Relaxed structures: WMoS2Se2

Sheets with different numbers of (001) layers were taken from layered WMoS2Se2, stacked as in the bulk. Indices refer to the conventional cell of the ordered crystal (Pm). Each sheet stands free in vacuum, and its atoms and in-plane lattice relaxed.

WMoS2Se2 (Pm), relaxed in r2SCAN+D3(BJ) (VASP):
{"group": "Pm", "cell": {"a": 5.595, "b": 3.233, "c": 12.786, "beta": 90.85}, "sites": [["Mo", "1a", 0.3324, 0, 0.7505], ["Mo", "1a", 0.6617, 0, 0.2497], ["S", "1a", 0.3286, 0, 0.1289], ["S", "1a", 0.3355, 0, 0.3703], ["S", "1a", 0.6712, 0, 0.8685], ["S", "1b", 0.1623, 0.5, 0.632], ["Se", "1a", 0.6622, 0, 0.6172], ["Se", "1b", 0.1723, 0.5, 0.8843], ["Se", "1b", 0.8285, 0.5, 0.1182], ["Se", "1b", 0.8389, 0.5, 0.3807], ["W", "1b", 0.1713, 0.5, 0.2493], ["W", "1b", 0.8351, 0.5, 0.7504]]}

A sheet of WMoS2Se2 (Pm), 1 layer, relaxed in r2SCAN+D3(BJ) (VASP):
6
Lattice="5.6028 0 0 0 3.2347 0 0 0 16.3916" pbc="T T F"
Se 4.623 1.617 6.517
S 1.812 0 6.655
Mo 3.659 0 8.197
W 0.91 1.617 8.197
S 1.812 0 9.739
Se 4.623 1.617 9.877

A sheet of WMoS2Se2 (Pm), 1 layer, relaxed in PBE+D3(BJ) (VASP):
6
Lattice="5.5714 0 0 0 3.2178 0 0 0 16.3916" pbc="T T F"
Se 4.594 1.609 6.497
S 1.804 0 6.641
Mo 3.639 0 8.197
W 0.905 1.609 8.197
S 1.804 0 9.753
Se 4.594 1.609 9.897

A sheet of WMoS2Se2 (Pm), 2 layers, relaxed in r2SCAN+D3(BJ) (VASP):
12
Lattice="5.5973 0 0 0 3.2345 0 0 0 22.6944" pbc="T T F"
Se 4.617 1.617 6.434
S 1.811 0 6.572
Mo 3.654 0 8.115
W 0.91 1.617 8.113
S 1.807 0 9.659
Se 4.621 1.617 9.791
Se 3.583 0 12.843
S 0.784 1.617 13.036
W 4.526 1.617 14.547
Mo 1.712 0 14.553
S 3.589 0 16.057
Se 0.787 1.617 16.264

A sheet of WMoS2Se2 (Pm), 2 layers, relaxed in PBE+D3(BJ) (VASP):
12
Lattice="5.5648 0 0 0 3.2165 0 0 0 22.6944" pbc="T T F"
Se 4.592 1.608 6.486
S 1.806 0 6.628
Mo 3.637 0 8.186
W 0.909 1.608 8.184
S 1.802 0 9.744
Se 4.596 1.608 9.879
Se 3.555 0 12.756
S 0.779 1.608 12.951
Mo 1.699 0 14.481
W 4.496 1.608 14.477
S 3.561 0 16.003
Se 0.782 1.608 16.211
